Relaxed structures: W2PtAl5

In W2PtAl5, every Pt atom was replaced by Ru or Rh. Each began in the structure of W2PtAl5, and the atoms and the lattice relaxed within its symmetry.

W2PtAl5 (P4/mmm), relaxed in PBE (SIESTA):
{"group": "P4/mmm", "cell": {"a": 3.872, "c": 8.24}, "sites": [["Al", "1c", 0.5, 0.5, 0], ["Al", "4i", 0, 0.5, 0.2569], ["Pt", "1b", 0, 0, 0.5], ["W", "1a", 0, 0, 0], ["W", "1d", 0.5, 0.5, 0.5]]}
